Relaxed structures: YScTl2Se4

In YScTl2Se4, every Y atom was replaced by In, Gd or Lu. Each began in the structure of YScTl2Se4, and the atoms and the lattice relaxed within its symmetry.

YScTl2Se4 (P2/m), relaxed in WC (SIESTA):
{"group": "P2/m", "cell": {"a": 6.972, "b": 4.029, "c": 7.984, "beta": 106.9}, "sites": [["Sc", "1g", 0.5, 0, 0.5], ["Se", "2m", 0.2458, 0, 0.7044], ["Se", "2n", 0.2776, 0.5, 0.3007], ["Tl", "1a", 0, 0, 0], ["Tl", "1e", 0.5, 0.5, 0], ["Y", "1f", 0, 0.5, 0.5]]}

InScTl2Se4 (P2/m), relaxed in PBEsol (VASP):
{"group": "P2/m", "cell": {"a": 6.923, "b": 3.956, "c": 7.897, "beta": 107.43}, "sites": [["In", "1f", 0, 0.5, 0.5], ["Sc", "1g", 0.5, 0, 0.5], ["Se", "2m", 0.238, 0, 0.7003], ["Se", "2n", 0.2738, 0.5, 0.299], ["Tl", "1a", 0, 0, 0], ["Tl", "1e", 0.5, 0.5, 0]]}

LuScTl2Se4 (P2/m), relaxed in PBEsol (VASP):
{"group": "P2/m", "cell": {"a": 6.865, "b": 3.969, "c": 7.946, "beta": 106.74}, "sites": [["Lu", "1f", 0, 0.5, 0.5], ["Sc", "1g", 0.5, 0, 0.5], ["Se", "2m", 0.2414, 0, 0.703], ["Se", "2n", 0.2737, 0.5, 0.3004], ["Tl", "1a", 0, 0, 0], ["Tl", "1e", 0.5, 0.5, 0]]}

LuScTl2Se4 (P2/m), relaxed in WC (SIESTA):
{"group": "P2/m", "cell": {"a": 6.899, "b": 3.988, "c": 7.992, "beta": 106.74}, "sites": [["Lu", "1f", 0, 0.5, 0.5], ["Sc", "1g", 0.5, 0, 0.5], ["Se", "2m", 0.2407, 0, 0.7017], ["Se", "2n", 0.2738, 0.5, 0.3016], ["Tl", "1a", 0, 0, 0], ["Tl", "1e", 0.5, 0.5, 0]]}
